Relaxed structures: Ba2PdCuAl6

In Ba2PdCuAl6, one Ba atom in 8 was replaced by Ca, Sr or La. All runs used one cell of 40 atoms, in which the atoms and the lattice relaxed.

Ba2PdCuAl6 (R-3m), relaxed in PBEsol:
{"group": "R-3m", "cell": {"a": 6.582, "c": 17.764}, "sites": [["Al", "18h", 0.0677, 0.5338, 0.2827], ["Ba", "6c", 0, 0, 0.2036], ["Cu", "3b", 0, 0, 0.5], ["Pd", "3a", 0, 0, 0]]}

Ba2PdCuAl6 (R-3m), relaxed in r2SCAN+D3(BJ)-ATM:
{"group": "R-3m", "cell": {"a": 6.601, "c": 17.864}, "sites": [["Al", "18h", 0.07, 0.535, 0.2842], ["Ba", "6c", 0, 0, 0.2023], ["Cu", "3b", 0, 0, 0.5], ["Pd", "3a", 0, 0, 0]]}

Ba2PdCuAl6 (R-3m), relaxed in HSE06:
{"group": "R-3m", "cell": {"a": 6.623, "c": 18.032}, "sites": [["Al", "18h", 0.0691, 0.5345, 0.2844], ["Ba", "6c", 0, 0, 0.2025], ["Cu", "3b", 0, 0, 0.5], ["Pd", "3a", 0, 0, 0]]}

Ba2PdCuAl6 (R-3m), relaxed in HSEsol+SOC:
{"group": "R-3m", "cell": {"a": 6.573, "c": 17.832}, "sites": [["Al", "18h", 0.0683, 0.5341, 0.2838], ["Ba", "6c", 0, 0, 0.2027], ["Cu", "3b", 0, 0, 0.5], ["Pd", "3a", 0, 0, 0]]}

Ca substituting for Ba in Ba2PdCuAl6 (R-3m), 1 in 8, relaxed in r2SCAN:
{"group": "R3m", "cell": {"a": 13.238, "c": 17.785}, "sites": [["Al", "9b", 0.0655, 0.131, 0.3786], ["Al", "9b", 0.1011, 0.2022, 0.9532], ["Al", "9b", 0.1312, 0.0656, 0.6165], ["Al", "9b", 0.2001, 0.1, 0.0541], ["Al", "18c", 0.036, 0.2689, 0.7149], ["Al", "18c", 0.1026, 0.4021, 0.9493], ["Ba", "3a", 0, 0, 0.7982], ["Ba", "9b", 0.1675, 0.3349, 0.5355], ["Ba", "9b", 0.1677, 0.3353, 0.1303], ["Ca", "3a", 0, 0, 0.2056], ["Cu", "3a", 0, 0, 0.4975], ["Cu", "9b", 0.0027, 0.5014, 0.5007], ["Pd", "3a", 0, 0, 0.0065], ["Pd", "9b", 0.1674, 0.3347, 0.3334]]}

Ca substituting for Ba in Ba2PdCuAl6 (R-3m), 1 in 8, relaxed in PBEsol:
{"group": "R3m", "cell": {"a": 13.159, "c": 17.591}, "sites": [["Al", "9b", 0.0661, 0.1321, 0.3796], ["Al", "9b", 0.0993, 0.1987, 0.9528], ["Al", "9b", 0.1322, 0.0661, 0.6146], ["Al", "9b", 0.2012, 0.1006, 0.0566], ["Al", "18c", 0.034, 0.2667, 0.7163], ["Al", "18c", 0.1012, 0.4011, 0.9475], ["Ba", "3a", 0, 0, 0.7975], ["Ba", "9b", 0.1675, 0.3349, 0.5364], ["Ba", "9b", 0.1678, 0.3356, 0.1289], ["Ca", "3a", 0, 0, 0.2059], ["Cu", "3a", 0, 0, 0.497], ["Cu", "9b", 0.0077, 0.5038, 0.501], ["Pd", "3a", 0, 0, 0.0114], ["Pd", "9b", 0.1672, 0.3343, 0.3322]]}

Ca substituting for Ba in Ba2PdCuAl6 (R-3m), 1 in 8, relaxed in r2SCAN+D3(BJ)-ATM:
{"group": "R3m", "cell": {"a": 13.188, "c": 17.689}, "sites": [["Al", "9b", 0.0655, 0.1309, 0.3785], ["Al", "9b", 0.101, 0.202, 0.9533], ["Al", "9b", 0.1312, 0.0656, 0.6164], ["Al", "9b", 0.2003, 0.1002, 0.0543], ["Al", "18c", 0.0359, 0.2688, 0.7149], ["Al", "18c", 0.1026, 0.402, 0.9492], ["Ba", "3a", 0, 0, 0.7983], ["Ba", "9b", 0.1675, 0.3349, 0.5354], ["Ba", "9b", 0.1676, 0.3351, 0.1303], ["Ca", "3a", 0, 0, 0.2054], ["Cu", "3a", 0, 0, 0.4974], ["Cu", "9b", 0.0033, 0.5016, 0.5008], ["Pd", "3a", 0, 0, 0.0073], ["Pd", "9b", 0.1673, 0.3346, 0.3333]]}

Ca substituting for Ba in Ba2PdCuAl6 (R-3m), 1 in 8, relaxed in HSE06:
{"group": "R3m", "cell": {"a": 13.234, "c": 17.866}, "sites": [["Al", "9b", 0.0657, 0.1315, 0.3789], ["Al", "9b", 0.1008, 0.2015, 0.953], ["Al", "9b", 0.1318, 0.0659, 0.6167], ["Al", "9b", 0.1999, 0.0999, 0.0535], ["Al", "18c", 0.0355, 0.2686, 0.7149], ["Al", "18c", 0.1022, 0.4021, 0.9495], ["Ba", "3a", 0, 0, 0.798], ["Ba", "9b", 0.1674, 0.3347, 0.5355], ["Ba", "9b", 0.1674, 0.3349, 0.1303], ["Ca", "3a", 0, 0, 0.2051], ["Cu", "3a", 0, 0, 0.4978], ["Cu", "9b", 0.0028, 0.5014, 0.5007], ["Pd", "3a", 0, 0, 0.0061], ["Pd", "9b", 0.1673, 0.3346, 0.3336]]}

Ca substituting for Ba in Ba2PdCuAl6 (R-3m), 1 in 8, relaxed in HSEsol+SOC:
{"group": "R3m", "cell": {"a": 13.138, "c": 17.665}, "sites": [["Al", "9b", 0.0659, 0.1318, 0.3793], ["Al", "9b", 0.1002, 0.2004, 0.9528], ["Al", "9b", 0.1321, 0.066, 0.616], ["Al", "9b", 0.2002, 0.1001, 0.0545], ["Al", "18c", 0.0348, 0.2679, 0.7154], ["Al", "18c", 0.1017, 0.4018, 0.9488], ["Ba", "3a", 0, 0, 0.798], ["Ba", "9b", 0.1674, 0.3348, 0.5356], ["Ba", "9b", 0.1677, 0.3353, 0.1299], ["Ca", "3a", 0, 0, 0.205], ["Cu", "3a", 0, 0, 0.4976], ["Cu", "9b", 0.0043, 0.5022, 0.5008], ["Pd", "3a", 0, 0, 0.0079], ["Pd", "9b", 0.1672, 0.3345, 0.3332]]}

Sr substituting for Ba in Ba2PdCuAl6 (R-3m), 1 in 8, relaxed in r2SCAN:
{"group": "R3m", "cell": {"a": 13.248, "c": 17.85}, "sites": [["Al", "9b", 0.0656, 0.1313, 0.3803], ["Al", "9b", 0.1009, 0.2018, 0.9525], ["Al", "9b", 0.1313, 0.0657, 0.6171], ["Al", "9b", 0.2012, 0.1006, 0.0522], ["Al", "18c", 0.0354, 0.268, 0.7152], ["Al", "18c", 0.1018, 0.4006, 0.9498], ["Ba", "3a", 0, 0, 0.7982], ["Ba", "9b", 0.1672, 0.3343, 0.5356], ["Ba", "9b", 0.1676, 0.3351, 0.1304], ["Cu", "3a", 0, 0, 0.4987], ["Cu", "9b", 0.0015, 0.5008, 0.5004], ["Pd", "3a", 0, 0, 0.0047], ["Pd", "9b", 0.167, 0.334, 0.3331], ["Sr", "3a", 0, 0, 0.2036]]}

Sr substituting for Ba in Ba2PdCuAl6 (R-3m), 1 in 8, relaxed in PBEsol:
{"group": "R3m", "cell": {"a": 13.159, "c": 17.691}, "sites": [["Al", "9b", 0.0662, 0.1323, 0.3821], ["Al", "9b", 0.1004, 0.2007, 0.9504], ["Al", "9b", 0.1326, 0.0663, 0.6156], ["Al", "9b", 0.2001, 0.1, 0.0524], ["Al", "18c", 0.0343, 0.2674, 0.7171], ["Al", "18c", 0.1009, 0.4011, 0.9488], ["Ba", "3a", 0, 0, 0.7967], ["Ba", "9b", 0.167, 0.3339, 0.5368], ["Ba", "9b", 0.1673, 0.3346, 0.1294], ["Cu", "3a", 0, 0, 0.4988], ["Cu", "9b", 0.001, 0.5005, 0.5004], ["Pd", "3a", 0, 0, 0.0033], ["Pd", "9b", 0.1671, 0.3341, 0.3337], ["Sr", "3a", 0, 0, 0.2041]]}

Sr substituting for Ba in Ba2PdCuAl6 (R-3m), 1 in 8, relaxed in r2SCAN+D3(BJ)-ATM:
{"group": "R3m", "cell": {"a": 13.195, "c": 17.77}, "sites": [["Al", "9b", 0.0656, 0.1312, 0.3804], ["Al", "9b", 0.101, 0.202, 0.9521], ["Al", "9b", 0.1314, 0.0657, 0.617], ["Al", "9b", 0.201, 0.1005, 0.0517], ["Al", "18c", 0.0355, 0.2682, 0.7154], ["Al", "18c", 0.1018, 0.4007, 0.95], ["Ba", "3a", 0, 0, 0.798], ["Ba", "9b", 0.1671, 0.3342, 0.5356], ["Ba", "9b", 0.1675, 0.3349, 0.1305], ["Cu", "3a", 0, 0, 0.4987], ["Cu", "9b", 0.0009, 0.5005, 0.5004], ["Pd", "3a", 0, 0, 0.0039], ["Pd", "9b", 0.167, 0.3341, 0.3334], ["Sr", "3a", 0, 0, 0.2034]]}

Sr substituting for Ba in Ba2PdCuAl6 (R-3m), 1 in 8, relaxed in HSE06:
{"group": "R3m", "cell": {"a": 13.245, "c": 17.923}, "sites": [["Al", "9b", 0.0659, 0.1318, 0.3803], ["Al", "9b", 0.1004, 0.2008, 0.9526], ["Al", "9b", 0.1319, 0.0659, 0.6171], ["Al", "9b", 0.201, 0.1005, 0.0522], ["Al", "18c", 0.0348, 0.2676, 0.715], ["Al", "18c", 0.1014, 0.4006, 0.9499], ["Ba", "3a", 0, 0, 0.7981], ["Ba", "9b", 0.1671, 0.3342, 0.5356], ["Ba", "9b", 0.1674, 0.3348, 0.1303], ["Cu", "3a", 0, 0, 0.4987], ["Cu", "9b", 0.0023, 0.5011, 0.5005], ["Pd", "3a", 0, 0, 0.0052], ["Pd", "9b", 0.167, 0.3339, 0.333], ["Sr", "3a", 0, 0, 0.2036]]}

Sr substituting for Ba in Ba2PdCuAl6 (R-3m), 1 in 8, relaxed in HSEsol+SOC:
{"group": "R3m", "cell": {"a": 13.142, "c": 17.742}, "sites": [["Al", "9b", 0.0661, 0.1321, 0.381], ["Al", "9b", 0.1004, 0.2009, 0.9515], ["Al", "9b", 0.1323, 0.0661, 0.6166], ["Al", "9b", 0.2003, 0.1002, 0.0518], ["Al", "18c", 0.0346, 0.2677, 0.7158], ["Al", "18c", 0.1011, 0.4008, 0.9497], ["Ba", "3a", 0, 0, 0.7976], ["Ba", "9b", 0.167, 0.3341, 0.5358], ["Ba", "9b", 0.1673, 0.3347, 0.1303], ["Cu", "3a", 0, 0, 0.4988], ["Cu", "9b", 0.0012, 0.5006, 0.5004], ["Pd", "3a", 0, 0, 0.0038], ["Pd", "9b", 0.167, 0.334, 0.3335], ["Sr", "3a", 0, 0, 0.2035]]}

La substituting for Ba in Ba2PdCuAl6 (R-3m), 1 in 8, relaxed in r2SCAN:
{"group": "R3m", "cell": {"a": 13.2, "c": 17.907}, "sites": [["Al", "9b", 0.0656, 0.1312, 0.3822], ["Al", "9b", 0.104, 0.2081, 0.9505], ["Al", "9b", 0.1318, 0.0659, 0.6178], ["Al", "9b", 0.1929, 0.0965, 0.0519], ["Al", "18c", 0.0381, 0.2742, 0.715], ["Al", "18c", 0.106, 0.4079, 0.9497], ["Ba", "3a", 0, 0, 0.7962], ["Ba", "9b", 0.1672, 0.3344, 0.1309], ["Ba", "9b", 0.1674, 0.3347, 0.5364], ["Cu", "3a", 0, 0, 0.4996], ["Cu", "9b", 0.1712, 0.3424, 0.8332], ["La", "3a", 0, 0, 0.2062], ["Pd", "3a", 0, 0, 0.9899], ["Pd", "9b", 0.1676, 0.3353, 0.337]]}

La substituting for Ba in Ba2PdCuAl6 (R-3m), 1 in 8, relaxed in PBEsol:
{"group": "R3m", "cell": {"a": 13.091, "c": 17.753}, "sites": [["Al", "9b", 0.0661, 0.1322, 0.3854], ["Al", "9b", 0.1053, 0.2106, 0.9481], ["Al", "9b", 0.1337, 0.0669, 0.6168], ["Al", "9b", 0.185, 0.0925, 0.0531], ["Al", "18c", 0.0391, 0.2776, 0.7167], ["Al", "18c", 0.1068, 0.4123, 0.9479], ["Ba", "3a", 0, 0, 0.7929], ["Ba", "9b", 0.1677, 0.3354, 0.1299], ["Ba", "9b", 0.168, 0.3361, 0.5382], ["Cu", "3a", 0, 0, 0.5009], ["Cu", "9b", 0.1739, 0.3478, 0.8328], ["La", "3a", 0, 0, 0.2061], ["Pd", "3a", 0, 0, 0.9797], ["Pd", "9b", 0.1681, 0.3362, 0.3402]]}

La substituting for Ba in Ba2PdCuAl6 (R-3m), 1 in 8, relaxed in r2SCAN+D3(BJ)-ATM:
{"group": "R3m", "cell": {"a": 13.146, "c": 17.819}, "sites": [["Al", "9b", 0.0656, 0.1312, 0.3825], ["Al", "9b", 0.1042, 0.2085, 0.9503], ["Al", "9b", 0.132, 0.066, 0.6178], ["Al", "9b", 0.1922, 0.0961, 0.0519], ["Al", "18c", 0.0383, 0.2746, 0.7152], ["Al", "18c", 0.1062, 0.4084, 0.9496], ["Ba", "3a", 0, 0, 0.796], ["Ba", "9b", 0.1673, 0.3346, 0.131], ["Ba", "9b", 0.1675, 0.335, 0.5364], ["Cu", "3a", 0, 0, 0.4997], ["Cu", "9b", 0.1715, 0.3431, 0.8331], ["La", "3a", 0, 0, 0.2057], ["Pd", "3a", 0, 0, 0.9886], ["Pd", "9b", 0.1677, 0.3354, 0.3374]]}

La substituting for Ba in Ba2PdCuAl6 (R-3m), 1 in 8, relaxed in HSE06:
{"group": "R3m", "cell": {"a": 13.191, "c": 17.984}, "sites": [["Al", "9b", 0.0658, 0.1315, 0.3829], ["Al", "9b", 0.1045, 0.209, 0.9504], ["Al", "9b", 0.1325, 0.0662, 0.6185], ["Al", "9b", 0.1904, 0.0952, 0.0516], ["Al", "18c", 0.0384, 0.2756, 0.7146], ["Al", "18c", 0.1066, 0.4097, 0.9497], ["Ba", "3a", 0, 0, 0.7954], ["Ba", "9b", 0.1673, 0.3346, 0.1309], ["Ba", "9b", 0.1675, 0.335, 0.5366], ["Cu", "3a", 0, 0, 0.5002], ["Cu", "9b", 0.1723, 0.3446, 0.833], ["La", "3a", 0, 0, 0.2058], ["Pd", "3a", 0, 0, 0.9864], ["Pd", "9b", 0.1676, 0.3353, 0.3382]]}

La substituting for Ba in Ba2PdCuAl6 (R-3m), 1 in 8, relaxed in HSEsol+SOC:
{"group": "R3m", "cell": {"a": 13.089, "c": 17.792}, "sites": [["Al", "9b", 0.0659, 0.1319, 0.3838], ["Al", "9b", 0.1047, 0.2094, 0.9496], ["Al", "9b", 0.133, 0.0665, 0.618], ["Al", "9b", 0.1887, 0.0944, 0.052], ["Al", "18c", 0.0384, 0.2761, 0.7153], ["Al", "18c", 0.1067, 0.4106, 0.9491], ["Ba", "3a", 0, 0, 0.7949], ["Ba", "9b", 0.1674, 0.3349, 0.1307], ["Ba", "9b", 0.1676, 0.3352, 0.5369], ["Cu", "3a", 0, 0, 0.5004], ["Cu", "9b", 0.1729, 0.3457, 0.833], ["La", "3a", 0, 0, 0.2053], ["Pd", "3a", 0, 0, 0.9844], ["Pd", "9b", 0.1678, 0.3355, 0.3388]]}
